Crystal record: PtPdNiAl (Pmmm)

PtPdNiAl was modelled from PtPdNiGa (Pmmm) by replacing Ga by Al.

PBEsol: plane-wave DFT (VASP), gave the structure
HSE06: hybrid DFT (our DFT code), relaxed for itself
PET-OMat-S: machine-learned potential, relaxed for itself

Computing times, on virtual CPUs of a shared AMD EPYC server
Method | k-points | One run
PBEsol (VASP) | 10×9×9 | not given
r2SCAN (our DFT code) | 10×9×9 | 42 s on 1 CPU
OFR2 (VASP) | 10×9×9 | not given
HSE06 (our DFT code) | 10×9×9 | 59 s on 8 CPUs
HISS (our DFT code) | 10×9×9 | 43 s on 8 CPUs
PET-OMat-S | n/a | under 1 s on 1 CPU
PBEsol+DMFT (w2dynamics) | 10×10×10 | not given
One run is the wall time to compute the 4-atom cell from scratch, at fixed geometry with those k-points, plus any analysis of its bands, orbitals and charges, which differs between methods. DMFT's k-points and times are for primitive cells, which can have fewer atoms, and one run covers its bands and all the iterations of its loop.

HSE06 tends to make a metal's bands too wide and its moments too large, so a GGA is often nearer to measurement. The density of states is a broadened average over interpolated bands, and can be 20% or more from the value at the Fermi level itself. Bulk PtPdNiAl (PtPdNiAl) was computed with parallel spins. At its relaxed geometry under PBEsol, the lower of two antiparallel starts ends within 15 meV per magnetic atom, so the true order is left open. The k-mesh alone can make changes of about 3% in the density of states, so its trend here is hardly resolved.

The crystal is orthorhombic (Pmmm). Its primitive cell in POSCAR format:
PtPdNiAl
1.0
3.5491 0 0
0 3.8612 0
0 0 3.8687
Ni Al Pd Pt
1 1 1 1
Direct
0 0 0
0 0.5 0.5
0.5 0 0.5
0.5 0.5 0

Formation energy (eV/atom): PBEsol gives −0.625, HSE06 gives −0.825, PET-OMat-S gives −0.621
Spin moment per atom (μB): PBEsol gives 0.11, HSE06 gives 0.23
Volume per atom (Å³): PBEsol gives 13.25, HSE06 gives 13.74, PET-OMat-S gives 13.73
Bulk modulus (GPa): PET-OMat-S gives 186
Density of states within 0.4 eV of E_F (states/eV per atom): PBEsol gives 0.86, HSE06 gives 0.20

It has no band gap in PBEsol, and the states at the Fermi level are mainly Ni d and Pt d. It has none in HSE06 or HISS either. Dynamical mean-field theory (PBEsol+DMFT in w2dynamics; U = 8.5 eV and J = 0.93 eV on Ni d; U = 5.1 eV and J = 0.7 eV on Pd d) describes the paramagnet at 600 K. Such results depend on U and J. The paramagnet is a Fermi liquid. It has a mass enhancement of 1.9 and no large unscreened d moment.

At 0 K, PBEsol in our DFT code finds no imaginary vibration at the zone centre, though PET-OMat-S finds it unstable, with imaginary vibration in a supercell of 32 atoms (down to 26i cm⁻¹).